Relaxed structures from a DFT study of interstitial K in HfO2 (P21/c)

They can include metastable forms and reference structures, such as a clean host or a free molecule. Learned potentials proposed many of the starting structures, and made any amorphous part.

A periodic cell (Hf24KO48, charge +1), relaxed in r2SCAN:
73
Lattice="5.9776 -5.1817 -5.2301 5.9776 5.1817 -5.2301 3.3847 0 10.4407" pbc="T T T"
O 8.444 0.816 -7.017
Hf 10.148 -0.224 -6.703
Hf 7.273 -2.768 -6.299
Hf 7.343 2.385 -6.339
O 9.014 -1.745 -5.991
O 10.864 1.243 -5.305
O 6.215 -1.208 -5.155
O 11.326 -1.241 -5.07
O 6.253 3.957 -5.081
O 8.088 1.699 -4.473
O 7.845 -3.252 -4.268
Hf 9.756 -2.268 -4.082
Hf 9.805 2.695 -4.117
Hf 6.91 0.243 -3.758
Hf 12.032 0.206 -3.678
Hf 6.691 -4.969 -3.546
O 8.643 -0.773 -3.416
O 5.346 1.327 -2.798
O 5.228 -3.834 -2.666
O 10.444 1.315 -2.713
O 5.871 -1.363 -2.567
O 10.902 -1.339 -2.47
O 5.726 3.852 -2.448
O 7.596 -4.322 -1.772
O 2.544 0.905 -1.824
O 7.638 0.907 -1.83
O 12.739 0.868 -1.786
Hf 4.379 -0.234 -1.738
Hf 9.338 -0.188 -1.493
Hf 14.457 -0.214 -1.514
Hf 6.506 2.405 -1.077
Hf 6.457 -2.801 -1.049
O 3.149 -1.826 -0.917
O 8.163 -1.709 -0.806
O 8.145 3.53 -0.669
O 5.011 1.284 -0.202
O 9.996 1.277 -0.119
O 5.358 -1.245 0.1
O 10.478 -1.249 0.118
K 3.104 0.16 0.378
O 7.194 -3.45 0.824
O 7.242 1.724 0.819
O 12.298 1.747 0.813
Hf 8.921 -2.37 1.09
Hf 8.941 2.824 1.119
Hf 6.075 0.234 1.5
Hf 11.136 0.216 1.511
O 7.751 -0.86 1.796
O 12.852 -0.858 1.8
O 7.742 4.304 1.857
O 2.428 -1.131 2.041
O 4.386 1.303 2.411
O 9.555 -3.84 2.51
O 9.571 1.34 2.491
O 4.906 -1.338 2.707
O 10.047 -1.333 2.717
O 10.075 3.871 2.732
O 6.733 0.875 3.405
Hf 3.35 -0.256 3.731
Hf 8.482 -0.186 3.684
Hf 5.594 -2.792 4.138
Hf 5.579 2.373 4.139
O 7.315 -1.725 4.385
O 7.301 3.459 4.422
O 9.09 -3.925 5.132
O 4.01 1.266 5.109
O 9.133 1.291 5.078
O 4.524 -1.243 5.341
O 6.321 1.734 6.02
Hf 8.05 -2.384 6.255
Hf 8.03 2.809 6.286
Hf 5.142 0.242 6.75
O 6.902 -0.836 6.952

A periodic cell (Hf24KO48, charge -1), relaxed in r2SCAN:
73
Lattice="5.9776 -5.1817 -5.2301 5.9776 5.1817 -5.2301 3.3847 0 10.4407" pbc="T T T"
O 8.458 0.858 -7.057
Hf 10.208 -0.209 -6.812
Hf 7.315 -2.872 -6.357
Hf 7.29 2.382 -6.364
O 9.066 -1.766 -6.142
O 11.491 -1.218 -5.252
O 10.707 1.241 -5.283
O 6.173 3.9 -5.177
O 6.284 -1.315 -5.067
O 8.196 -3.786 -4.725
Hf 9.92 -2.352 -4.355
O 7.952 1.839 -4.439
Hf 9.718 2.805 -4.116
Hf 11.926 0.181 -3.695
Hf 6.875 0.293 -3.742
O 8.774 -0.612 -3.596
K 7.632 -2.469 -2.988
O 5.273 1.352 -2.782
O 5.309 -3.825 -2.727
O 10.406 1.376 -2.698
O 5.77 3.816 -2.581
O 5.675 -1.297 -2.457
O 10.905 -1.344 -2.549
O 2.514 0.906 -1.982
O 7.599 0.853 -1.851
O 12.694 0.845 -1.809
O 7.519 -4.448 -1.723
Hf 4.17 -0.207 -1.567
Hf 9.32 -0.19 -1.572
Hf 14.417 -0.218 -1.571
Hf 6.431 2.367 -1.139
Hf 6.264 -2.837 -0.897
O 8.202 3.369 -0.853
O 3.015 -1.71 -0.826
O 8.101 -1.701 -0.78
O 4.896 1.222 -0.18
O 9.973 1.243 -0.131
O 10.471 -1.28 0.068
O 5.294 -1.26 0.152
O 7.153 1.725 0.789
O 12.267 1.723 0.787
O 7.121 -3.447 0.866
Hf 8.876 -2.357 1.059
Hf 8.873 2.795 1.054
Hf 0.869 0.108 1.473
Hf 5.976 0.221 1.518
Hf 11.095 0.203 1.489
O 12.824 -0.863 1.733
O 2.579 -0.909 1.835
O 7.696 -0.866 1.797
O 7.703 4.309 1.764
O 9.512 -3.855 2.46
O 4.387 1.346 2.461
O 9.525 1.327 2.457
O 4.915 -1.322 2.727
O 10.016 -1.332 2.692
O 10.019 3.852 2.681
O 6.729 0.854 3.391
Hf 3.303 -0.228 3.698
Hf 8.455 -0.232 3.671
Hf 5.553 -2.804 4.122
Hf 5.543 2.368 4.083
O 7.306 -1.741 4.393
O 7.269 3.44 4.353
O 9.103 1.23 5.049
O 9.085 -3.938 5.083
O 3.959 1.257 5.078
O 4.477 -1.268 5.311
O 6.292 1.711 5.948
Hf 7.995 -2.374 6.296
Hf 7.993 2.791 6.253
Hf 5.107 0.221 6.681
O 6.809 -0.883 6.964

A periodic cell (Hf24KO48, atomic moments summing to 0.9 μB), relaxed in r2SCAN:
73
Lattice="5.9776 -5.1817 -5.2301 5.9776 5.1817 -5.2301 3.3847 0 10.4407" pbc="T T T"
O 8.46 0.861 -7.056
Hf 10.188 -0.217 -6.814
Hf 7.305 -2.873 -6.364
Hf 7.29 2.386 -6.368
O 9.048 -1.76 -6.121
O 10.734 1.225 -5.295
O 11.43 -1.238 -5.225
O 6.176 3.897 -5.169
O 6.277 -1.308 -5.065
O 8.203 -3.789 -4.717
O 7.962 1.826 -4.442
Hf 9.911 -2.384 -4.333
Hf 9.717 2.811 -4.114
Hf 6.875 0.295 -3.761
Hf 11.943 0.187 -3.691
O 8.776 -0.626 -3.596
K 7.62 -2.469 -2.993
O 5.289 1.346 -2.79
O 5.301 -3.835 -2.729
O 10.411 1.375 -2.705
O 10.912 -1.343 -2.552
O 5.764 3.817 -2.571
O 5.671 -1.296 -2.455
O 2.512 0.914 -1.981
O 7.604 0.845 -1.857
O 12.694 0.846 -1.809
O 7.508 -4.445 -1.713
Hf 4.162 -0.203 -1.569
Hf 9.338 -0.183 -1.569
Hf 14.417 -0.218 -1.57
Hf 6.456 2.366 -1.152
Hf 6.269 -2.827 -0.9
O 3.018 -1.709 -0.824
O 8.104 -1.693 -0.788
O 8.194 3.377 -0.85
O 4.919 1.237 -0.194
O 9.972 1.246 -0.135
O 10.462 -1.268 0.068
O 5.293 -1.265 0.155
O 7.156 1.727 0.785
O 12.264 1.725 0.784
O 7.123 -3.441 0.863
Hf 8.882 -2.358 1.057
Hf 8.874 2.794 1.06
Hf 0.861 0.098 1.475
Hf 5.988 0.217 1.518
Hf 11.094 0.205 1.487
O 12.824 -0.863 1.739
O 2.572 -0.913 1.84
O 7.704 -0.865 1.79
O 7.709 4.321 1.76
O 9.513 -3.852 2.461
O 4.387 1.343 2.456
O 9.531 1.328 2.458
O 4.91 -1.317 2.725
O 10.021 -1.338 2.692
O 10.018 3.852 2.685
O 6.73 0.855 3.387
Hf 3.304 -0.224 3.702
Hf 8.457 -0.23 3.666
Hf 5.555 -2.795 4.12
Hf 5.545 2.366 4.084
O 7.308 -1.738 4.393
O 7.271 3.439 4.354
O 9.104 1.232 5.049
O 9.099 -3.939 5.089
O 3.959 1.263 5.077
O 4.471 -1.267 5.31
O 6.289 1.711 5.948
Hf 7.986 -2.373 6.299
Hf 7.988 2.787 6.25
Hf 5.103 0.218 6.68
O 6.806 -0.881 6.97

A periodic cell (Hf48KO96, charge +1), relaxed in r2SCAN:
145
Lattice="-4.249 10.3634 -5.2171 -4.249 -10.3634 -5.2171 -6.8419 0 10.4537" pbc="T T T"
Hf -7.794 0.213 -8.787
O -8.75 -1.32 -7.686
O -6.841 -4.279 -7.043
O -6.883 0.857 -7.016
Hf -10.308 -0.218 -6.71
Hf -8.017 -2.8 -6.296
Hf -8.019 2.403 -6.311
O -6.298 3.476 -6.05
O -6.358 -1.682 -5.915
O -9.581 1.262 -5.354
O -4.485 1.256 -5.37
O -4.52 -9.108 -5.325
O -4.49 -3.9 -5.349
O -4.482 6.456 -5.339
O -9.124 -1.253 -5.116
O -7.287 -3.468 -4.407
O -7.26 1.74 -4.438
O -7.289 6.91 -4.41
Hf -5.583 -7.536 -4.156
Hf -10.663 -2.422 -4.174
Hf -5.562 -2.377 -4.113
Hf -5.544 2.818 -4.149
Hf -5.582 7.987 -4.141
Hf -8.397 0.221 -3.755
Hf -8.458 -4.968 -3.692
Hf -3.361 -4.936 -3.71
Hf -3.344 0.218 -3.706
Hf -8.456 5.397 -3.698
Hf -3.352 5.396 -3.708
O -11.824 -0.865 -3.49
O -6.741 -6.042 -3.417
O -6.719 -0.865 -3.403
O -6.734 4.315 -3.431
O -9.986 1.311 -2.803
O -4.995 -9.012 -2.701
O -10.032 -3.857 -2.72
O -4.916 -3.852 -2.722
O -4.909 1.339 -2.743
O -4.906 6.528 -2.735
O -9.474 -1.375 -2.557
O -4.418 -6.514 -2.521
O -4.418 -1.334 -2.492
O -9.543 3.836 -2.507
O -4.425 3.854 -2.506
O -7.712 -4.322 -1.795
O -2.609 -4.296 -1.807
O -12.798 0.905 -1.834
O -7.701 0.873 -1.836
O -2.603 0.874 -1.816
O -7.721 6.042 -1.81
Hf -10.961 -0.246 -1.745
Hf -5.99 -5.402 -1.532
Hf -5.993 -0.216 -1.524
Hf -5.99 4.973 -1.541
Hf -8.877 -2.829 -1.074
Hf -3.779 -2.802 -1.083
Hf -8.843 2.39 -1.115
Hf -3.782 2.375 -1.099
Hf -8.907 7.545 -1.096
O -12.211 -1.831 -0.915
O -7.174 -6.906 -0.817
O -7.176 -1.722 -0.803
O -2.053 -1.718 -0.808
O -7.144 3.477 -0.807
O -2.074 3.471 -0.815
O -7.184 8.609 -0.825
O -10.33 1.285 -0.215
O -10.447 -3.957 -0.1
O -5.346 -3.927 -0.118
O -5.342 1.26 -0.126
O -10.47 6.444 -0.118
O -5.341 6.442 -0.128
O -9.984 -6.455 0.123
O -4.855 -6.436 0.101
O -9.991 -1.256 0.093
O -4.866 -1.255 0.115
O -9.979 3.944 0.118
O -4.844 3.937 0.108
K -12.239 0.157 0.371
O -8.143 -8.647 0.791
O -8.146 -3.47 0.81
O -8.102 1.728 0.794
O -3.048 1.735 0.804
O -8.149 6.896 0.797
O -13.459 1.936 0.953
Hf -6.428 -7.558 1.055
Hf -11.527 -2.504 1.108
Hf -6.422 -2.384 1.082
Hf -6.406 2.819 1.081
Hf -11.566 2.929 1.127
Hf -9.304 -4.994 1.53
Hf -9.266 0.231 1.491
Hf -4.218 0.222 1.515
Hf -9.312 5.404 1.519
O -7.603 -6.067 1.807
O -7.597 -0.876 1.799
O -2.501 -0.852 1.791
O -7.601 4.308 1.798
O -12.691 4.418 1.806
O -12.917 -1.152 2.033
O -10.949 1.303 2.396
O -10.881 -3.881 2.505
O -5.785 -3.859 2.492
O -5.79 1.337 2.494
O -10.879 6.532 2.496
O -10.414 -6.513 2.733
O -10.442 -1.346 2.704
O -5.304 -1.34 2.724
O -10.421 3.846 2.73
O -5.29 3.845 2.725
O -10.397 9.044 2.734
O -8.579 -4.319 3.422
O -8.603 0.865 3.394
O -3.505 0.857 3.422
O -8.593 6.01 3.406
Hf -11.991 -5.391 3.705
Hf -6.858 -5.402 3.692
Hf -12.003 -0.274 3.725
Hf -6.861 -0.214 3.694
Hf -6.87 4.948 3.688
Hf -11.975 5.006 3.721
Hf -9.745 -2.799 4.139
Hf -9.765 2.362 4.123
Hf -4.656 2.378 4.134
Hf -9.731 7.548 4.112
Hf -9.794 -7.944 4.15
O -8.049 -6.903 4.437
O -8.039 -1.711 4.411
O -8.046 3.446 4.412
O -6.222 1.252 5.112
O -10.867 -6.394 5.319
O -10.842 -1.256 5.338
O -5.726 -1.253 5.334
O -10.832 3.932 5.335
O -10.818 9.128 5.365
O -9.023 -3.432 6.029
O -9.023 1.717 6.015
O -8.982 6.835 5.975
Hf -7.295 -2.363 6.307
Hf -7.312 2.805 6.307
Hf -5.087 0.233 6.741
O -8.465 -0.862 7.029
O -8.479 4.302 7.038
O -6.646 1.344 7.727
Hf -7.729 -0.214 8.922

A periodic cell (Hf48KO96, charge -1), relaxed in r2SCAN:
145
Lattice="-4.249 10.3634 -5.2171 -4.249 -10.3634 -5.2171 -6.8419 0 10.4537" pbc="T T T"
Hf -7.611 0.099 -8.927
K -6.832 2.723 -8.166
O -9.153 1.345 -7.908
O -8.712 -1.381 -7.715
O -6.858 -4.34 -7.011
O -6.945 0.731 -6.895
Hf -10.259 -0.232 -6.743
Hf -8.032 -2.833 -6.288
Hf -8.195 2.351 -6.08
O -6.302 -1.786 -6.007
O -6.36 3.491 -5.963
O -4.509 -9.121 -5.312
O -4.48 -3.944 -5.332
O -9.703 1.204 -5.254
O -4.508 1.269 -5.328
O -4.509 6.442 -5.323
O -9.11 -1.28 -5.095
O -7.301 -3.477 -4.396
O -7.314 6.9 -4.396
O -7.328 1.717 -4.326
Hf -5.606 -7.548 -4.098
Hf -10.697 -2.383 -4.13
Hf -5.582 -2.38 -4.117
Hf -5.578 2.824 -4.122
Hf -5.599 7.961 -4.129
Hf -8.493 -4.963 -3.677
Hf -3.335 -4.868 -3.689
Hf -3.364 0.228 -3.688
Hf -8.482 5.397 -3.658
Hf -3.352 5.387 -3.691
Hf -8.489 0.17 -3.646
O -6.795 -6.056 -3.393
O -11.867 -0.885 -3.42
O -6.757 -0.888 -3.399
O -6.769 4.308 -3.386
O -10.063 -3.841 -2.709
O -4.96 -3.819 -2.695
O -10.032 1.332 -2.701
O -4.934 1.335 -2.712
O -4.923 6.492 -2.72
O -9.564 -1.339 -2.471
O -4.436 -1.326 -2.478
O -9.562 3.848 -2.489
O -4.438 3.84 -2.491
O -4.536 -6.476 -2.412
O -12.79 0.897 -1.915
O -7.761 -4.309 -1.786
O -2.62 -4.296 -1.8
O -7.725 0.828 -1.775
O -2.62 0.879 -1.794
O -7.73 6.051 -1.783
Hf -6.041 -5.388 -1.497
Hf -11.139 -0.222 -1.518
Hf -6.004 -0.225 -1.509
Hf -6.008 4.959 -1.514
Hf -8.917 -2.81 -1.059
Hf -3.811 -2.807 -1.068
Hf -8.879 2.366 -1.092
Hf -3.796 2.374 -1.07
Hf -8.912 7.555 -1.065
O -7.2 -6.905 -0.771
O -12.314 -1.705 -0.777
O -7.186 -1.738 -0.791
O -2.087 -1.722 -0.801
O -12.243 3.415 -0.832
O -7.142 3.426 -0.814
O -2.052 3.45 -0.78
O -7.184 8.634 -0.809
O -10.483 -3.933 -0.094
O -5.382 -3.927 -0.081
O -10.427 1.224 -0.126
O -5.354 1.245 -0.104
O -5.364 6.429 -0.107
O -9.838 3.976 0.048
O -9.996 -6.44 0.139
O -9.999 -1.268 0.143
O -4.88 -1.263 0.131
O -4.86 3.926 0.124
O -4.918 -6.443 0.179
O -13.111 1.384 0.574
O -8.189 -8.632 0.801
O -13.271 -3.486 0.813
O -8.177 -3.458 0.837
O -8.165 1.737 0.83
O -3.057 1.721 0.821
O -8.164 6.905 0.815
Hf -11.366 2.823 0.949
Hf -6.498 -7.554 1.149
Hf -11.554 -2.387 1.109
Hf -6.453 -2.375 1.102
Hf -6.446 2.813 1.093
Hf -9.346 0.219 1.544
Hf -4.228 0.213 1.535
Hf -9.351 5.406 1.544
Hf -9.356 -4.97 1.554
O -12.53 4.578 1.68
O -7.638 -6.032 1.831
O -7.62 -0.86 1.807
O -2.508 -0.873 1.805
O -7.62 4.314 1.814
O -12.761 -0.962 1.888
O -10.915 -3.851 2.515
O -5.797 -3.843 2.521
O -10.945 1.341 2.506
O -5.791 1.336 2.501
O -10.885 6.564 2.537
O -10.418 -1.33 2.744
O -5.311 -1.335 2.733
O -10.395 3.847 2.735
O -5.317 3.848 2.742
O -10.41 9.052 2.745
O -10.41 -6.52 2.76
O -8.602 0.871 3.426
O -3.479 0.868 3.42
O -8.587 6.054 3.43
O -8.61 -4.314 3.459
Hf -11.97 -5.423 3.737
Hf -6.871 -5.379 3.723
Hf -12.019 -0.23 3.743
Hf -6.878 -0.211 3.699
Hf -11.975 5.004 3.698
Hf -6.885 4.961 3.706
Hf -9.74 -8.06 4.147
Hf -9.769 -2.783 4.143
Hf -9.779 2.376 4.14
Hf -4.66 2.374 4.138
Hf -9.767 7.553 4.147
O -8.045 -1.71 4.417
O -8.053 3.458 4.432
O -6.236 -3.891 5.13
O -6.239 1.259 5.107
O -5.736 -1.255 5.332
O -10.841 3.918 5.349
O -10.872 9.07 5.344
O -10.78 -6.489 5.439
O -10.865 -1.244 5.359
O -9.032 1.728 6.041
O -9.061 -3.341 6.054
Hf -7.301 -2.354 6.326
Hf -7.311 2.806 6.326
Hf -5.094 0.212 6.73
O -8.474 -0.832 7.036
O -8.478 4.302 7.056
O -6.653 1.332 7.73
Hf -7.752 -0.214 8.931

A periodic cell (Hf48KO96, atomic moments summing to 0.9 μB), relaxed in r2SCAN:
145
Lattice="-4.249 10.3634 -5.2171 -4.249 -10.3634 -5.2171 -6.8419 0 10.4537" pbc="T T T"
Hf -7.618 0.094 -8.923
K -6.849 2.726 -8.175
O -8.716 -1.375 -7.711
O -6.861 -4.331 -7.008
O -6.948 0.74 -6.894
Hf -10.269 -0.232 -6.74
Hf -8.037 -2.827 -6.285
Hf -8.193 2.356 -6.081
O -6.311 -1.776 -6
O -6.361 3.498 -5.968
O -4.496 -9.116 -5.31
O -4.488 -3.936 -5.324
O -9.693 1.212 -5.258
O -4.513 1.272 -5.326
O -4.5 6.445 -5.325
O -9.121 -1.272 -5.092
O -7.307 -3.469 -4.392
O -7.312 6.898 -4.395
O -7.332 1.726 -4.323
Hf -5.617 -7.545 -4.092
Hf -10.701 -2.38 -4.125
Hf -5.593 -2.373 -4.113
Hf -5.577 2.825 -4.12
Hf -5.602 7.964 -4.125
Hf -8.497 -4.958 -3.675
Hf -3.336 -4.861 -3.701
Hf -3.368 0.231 -3.686
Hf -8.484 5.4 -3.654
Hf -3.35 5.393 -3.687
Hf -8.493 0.175 -3.646
O -6.798 -6.05 -3.391
O -11.87 -0.881 -3.414
O -6.76 -0.879 -3.394
O -6.768 4.312 -3.386
O -4.909 -9.019 -2.691
O -10.062 -3.837 -2.705
O -4.943 -3.819 -2.702
O -10.034 1.337 -2.702
O -4.936 1.339 -2.709
O -4.926 6.495 -2.719
O -9.568 -1.333 -2.469
O -4.439 -1.323 -2.476
O -4.441 3.843 -2.488
O -9.571 3.851 -2.476
O -4.545 -6.471 -2.405
O -12.794 0.906 -1.914
O -7.761 -4.3 -1.786
O -2.62 -4.301 -1.799
O -7.728 0.836 -1.772
O -2.622 0.882 -1.791
O -7.737 6.05 -1.778
Hf -6.05 -5.383 -1.492
Hf -11.141 -0.213 -1.516
Hf -6.006 -0.222 -1.503
Hf -6.008 4.967 -1.513
Hf -8.918 -2.803 -1.055
Hf -3.808 -2.804 -1.067
Hf -8.867 2.373 -1.099
Hf -3.796 2.378 -1.07
Hf -8.919 7.555 -1.062
O -7.203 -6.901 -0.771
O -12.316 -1.694 -0.772
O -7.189 -1.732 -0.787
O -2.086 -1.722 -0.8
O -7.152 3.44 -0.807
O -2.055 3.457 -0.775
O -7.194 8.635 -0.804
O -10.482 -3.925 -0.092
O -5.374 -3.929 -0.085
O -10.412 1.248 -0.132
O -5.355 1.252 -0.102
O -5.368 6.434 -0.104
O -10.496 6.457 -0.077
O -9.998 -6.436 0.143
O -10.002 -1.254 0.144
O -4.88 -1.262 0.131
O -4.869 3.929 0.127
O -9.887 3.963 0.074
O -4.925 -6.447 0.19
O -13.104 1.379 0.579
O -8.189 -8.634 0.801
O -13.272 -3.477 0.817
O -8.177 -3.457 0.838
O -8.161 1.739 0.83
O -3.059 1.722 0.823
O -8.17 6.909 0.82
Hf -11.381 2.804 0.969
Hf -11.555 -2.381 1.114
Hf -6.455 -2.372 1.104
Hf -6.447 2.814 1.1
Hf -6.505 -7.552 1.15
Hf -9.339 0.221 1.547
Hf -4.232 0.214 1.538
Hf -9.361 -4.963 1.556
Hf -9.344 5.411 1.552
O -12.536 4.575 1.692
O -7.643 -6.032 1.836
O -7.622 -0.858 1.812
O -2.511 -0.871 1.807
O -7.617 4.325 1.815
O -12.766 -0.958 1.893
O -10.918 -3.846 2.521
O -5.804 -3.843 2.523
O -10.946 1.342 2.507
O -5.794 1.339 2.504
O -10.883 6.568 2.541
O -10.422 -1.325 2.747
O -5.314 -1.334 2.737
O -10.395 3.85 2.738
O -5.32 3.851 2.744
O -10.416 9.057 2.749
O -10.42 -6.519 2.767
O -8.606 0.874 3.429
O -3.484 0.869 3.424
O -8.588 6.059 3.434
O -8.613 -4.307 3.46
Hf -11.978 -5.415 3.736
Hf -6.883 -5.378 3.722
Hf -12.023 -0.229 3.747
Hf -6.882 -0.21 3.702
Hf -11.969 5.012 3.706
Hf -6.884 4.965 3.715
Hf -9.745 -8.058 4.141
Hf -9.775 -2.776 4.144
Hf -9.781 2.379 4.145
Hf -4.663 2.376 4.141
Hf -9.763 7.562 4.152
O -8.015 -6.935 4.402
O -8.05 -1.707 4.423
O -8.056 3.461 4.433
O -6.241 1.259 5.11
O -5.745 -1.257 5.339
O -10.873 9.074 5.346
O -10.789 -6.481 5.447
O -10.872 -1.24 5.364
O -10.85 3.93 5.351
O -9.036 1.73 6.043
O -9.068 -3.34 6.058
Hf -7.305 -2.348 6.33
Hf -7.315 2.809 6.326
Hf -5.096 0.215 6.731
O -8.479 -0.834 7.042
O -8.479 4.306 7.058
O -6.658 1.334 7.734
Hf -7.756 -0.209 8.935

A periodic cell (Hf24KO48, charge +1), relaxed in HSE06:
73
Lattice="5.9776 -5.1817 -5.2301 5.9776 5.1817 -5.2301 3.3847 0 10.4407" pbc="T T T"
O 8.443 0.816 -7.019
Hf 10.149 -0.221 -6.701
Hf 7.276 -2.768 -6.299
Hf 7.346 2.387 -6.339
O 9.015 -1.744 -5.989
O 10.866 1.244 -5.301
O 6.215 -1.209 -5.157
O 11.325 -1.242 -5.071
O 6.253 3.957 -5.08
O 8.089 1.697 -4.478
O 7.851 -3.256 -4.266
Hf 9.759 -2.268 -4.084
Hf 9.803 2.696 -4.117
Hf 6.913 0.241 -3.76
Hf 12.032 0.204 -3.678
Hf 6.689 -4.968 -3.543
O 8.648 -0.774 -3.415
O 5.351 1.325 -2.8
O 5.23 -3.835 -2.664
O 10.446 1.316 -2.712
O 5.869 -1.361 -2.569
O 10.9 -1.339 -2.474
O 5.723 3.852 -2.447
O 7.594 -4.323 -1.772
O 2.55 0.907 -1.828
O 7.638 0.908 -1.832
O 12.738 0.868 -1.788
Hf 4.382 -0.232 -1.744
Hf 9.338 -0.188 -1.492
Hf 14.457 -0.213 -1.513
Hf 6.501 2.403 -1.075
Hf 6.455 -2.8 -1.049
O 3.148 -1.817 -0.916
O 8.162 -1.709 -0.805
O 8.143 3.53 -0.664
O 5.007 1.285 -0.203
O 9.998 1.279 -0.116
O 5.354 -1.245 0.094
O 10.476 -1.25 0.117
K 3.099 0.158 0.378
O 7.192 -3.449 0.823
O 7.24 1.724 0.818
O 12.297 1.748 0.81
Hf 8.922 -2.372 1.09
Hf 8.94 2.822 1.122
Hf 6.072 0.233 1.498
Hf 11.137 0.215 1.512
O 7.751 -0.859 1.797
O 12.852 -0.859 1.803
O 7.743 4.305 1.86
O 2.419 -1.137 2.049
O 4.385 1.303 2.415
O 9.559 -3.841 2.513
O 9.573 1.339 2.495
O 4.903 -1.337 2.702
O 10.045 -1.333 2.716
O 10.073 3.872 2.732
O 6.731 0.872 3.403
Hf 3.351 -0.257 3.733
Hf 8.483 -0.185 3.685
Hf 5.594 -2.79 4.137
Hf 5.578 2.374 4.138
O 7.317 -1.727 4.385
O 7.301 3.458 4.423
O 9.094 -3.925 5.134
O 4.012 1.265 5.11
O 9.136 1.293 5.079
O 4.523 -1.245 5.342
O 6.321 1.734 6.016
Hf 8.052 -2.386 6.254
Hf 8.03 2.81 6.285
Hf 5.143 0.241 6.751
O 6.907 -0.834 6.949

A periodic cell (Hf24KO48, net moment 1 μB), relaxed in HSE06:
73
Lattice="5.9776 -5.1817 -5.2301 5.9776 5.1817 -5.2301 3.3847 0 10.4407" pbc="T T T"
O 8.461 0.861 -7.058
Hf 10.19 -0.218 -6.81
Hf 7.306 -2.871 -6.357
Hf 7.29 2.385 -6.37
O 9.046 -1.759 -6.127
O 10.734 1.228 -5.291
O 11.437 -1.23 -5.234
O 6.176 3.898 -5.173
O 6.273 -1.307 -5.064
O 7.96 1.827 -4.444
Hf 9.915 -2.379 -4.337
Hf 9.715 2.812 -4.111
Hf 6.878 0.292 -3.761
Hf 11.939 0.18 -3.691
O 8.774 -0.622 -3.591
K 7.624 -2.468 -3.002
O 5.293 1.343 -2.791
O 5.304 -3.835 -2.729
O 10.412 1.375 -2.702
O 5.762 3.817 -2.576
O 5.675 -1.301 -2.457
O 10.907 -1.344 -2.546
O 2.514 0.919 -1.984
O 7.602 0.846 -1.856
O 12.69 0.847 -1.812
O 7.507 -4.44 -1.716
Hf 4.162 -0.202 -1.568
Hf 9.335 -0.184 -1.571
Hf 14.413 -0.212 -1.569
Hf 6.453 2.369 -1.151
Hf 6.266 -2.829 -0.902
O 3.017 -1.708 -0.82
O 8.098 -1.697 -0.793
O 8.195 3.378 -0.848
O 4.924 1.23 -0.194
O 9.972 1.244 -0.135
O 10.455 -1.268 0.066
O 5.291 -1.267 0.155
O 2.23 1.383 0.516
O 7.159 1.725 0.783
O 12.264 1.725 0.784
O 7.12 -3.443 0.862
Hf 8.88 -2.361 1.057
Hf 8.874 2.792 1.059
Hf 0.859 0.101 1.475
Hf 5.987 0.218 1.52
Hf 11.097 0.203 1.485
O 12.826 -0.864 1.741
O 2.567 -0.914 1.844
O 7.705 -0.866 1.79
O 7.71 4.322 1.761
O 9.516 -3.851 2.465
O 4.386 1.344 2.46
O 9.534 1.326 2.459
O 4.908 -1.316 2.725
O 10.02 -1.339 2.689
O 10.015 3.853 2.685
O 6.732 0.856 3.386
Hf 3.304 -0.222 3.701
Hf 8.458 -0.23 3.666
Hf 5.556 -2.793 4.123
Hf 5.547 2.368 4.084
O 7.308 -1.736 4.394
O 7.274 3.44 4.355
O 9.102 -3.937 5.091
O 9.107 1.233 5.05
O 3.96 1.265 5.078
O 4.468 -1.265 5.309
O 6.289 1.709 5.945
Hf 7.986 -2.376 6.297
Hf 7.988 2.785 6.25
Hf 5.103 0.217 6.68
O 6.807 -0.883 6.973

A periodic cell (Hf24KO48, charge -1), relaxed in HSE06:
73
Lattice="5.9776 -5.1817 -5.2301 5.9776 5.1817 -5.2301 3.3847 0 10.4407" pbc="T T T"
O 8.463 0.869 -7.054
Hf 10.214 -0.209 -6.793
Hf 7.316 -2.876 -6.352
Hf 7.285 2.385 -6.367
O 9.065 -1.766 -6.139
O 11.599 -1.172 -5.32
O 10.682 1.287 -5.285
O 6.166 3.911 -5.188
O 6.274 -1.304 -5.061
O 8.189 -3.782 -4.72
Hf 9.991 -2.313 -4.391
O 7.93 1.86 -4.431
Hf 9.715 2.812 -4.114
Hf 11.896 0.171 -3.713
Hf 6.876 0.3 -3.735
O 8.728 -0.59 -3.561
K 7.678 -2.476 -2.984
O 5.268 1.346 -2.778
O 5.317 -3.836 -2.73
O 10.393 1.378 -2.694
O 5.763 3.816 -2.607
O 5.686 -1.312 -2.46
O 10.906 -1.34 -2.538
O 2.519 0.912 -1.983
O 7.59 0.845 -1.835
O 12.687 0.851 -1.811
O 7.522 -4.451 -1.738
Hf 4.176 -0.211 -1.56
Hf 9.316 -0.18 -1.566
Hf 14.398 -0.216 -1.584
Hf 6.414 2.369 -1.125
Hf 6.266 -2.868 -0.908
O 8.229 3.345 -0.864
O 3.008 -1.701 -0.823
O 8.098 -1.702 -0.78
O 4.893 1.18 -0.161
O 9.977 1.234 -0.121
O 5.306 -1.283 0.144
O 10.446 -1.278 0.076
O 7.143 1.729 0.801
O 12.268 1.721 0.786
O 7.11 -3.444 0.86
Hf 8.87 -2.365 1.061
Hf 8.868 2.794 1.051
Hf 0.86 0.098 1.466
Hf 5.972 0.209 1.516
Hf 11.099 0.196 1.495
O 12.818 -0.87 1.74
O 2.574 -0.897 1.833
O 7.706 -0.867 1.797
O 7.7 4.307 1.766
O 9.516 -3.858 2.466
O 4.407 1.346 2.464
O 9.531 1.325 2.465
O 4.912 -1.323 2.719
O 10.02 -1.339 2.698
O 10.014 3.85 2.677
O 6.732 0.851 3.391
Hf 3.307 -0.235 3.696
Hf 8.457 -0.229 3.67
Hf 5.552 -2.806 4.122
Hf 5.534 2.361 4.079
O 7.306 -1.737 4.396
O 7.264 3.437 4.353
O 9.091 -3.931 5.092
O 9.097 1.236 5.052
O 3.953 1.254 5.083
O 4.482 -1.268 5.309
O 6.285 1.705 5.945
Hf 7.986 2.789 6.25
Hf 7.995 -2.376 6.296
Hf 5.106 0.214 6.684
O 6.81 -0.89 6.971
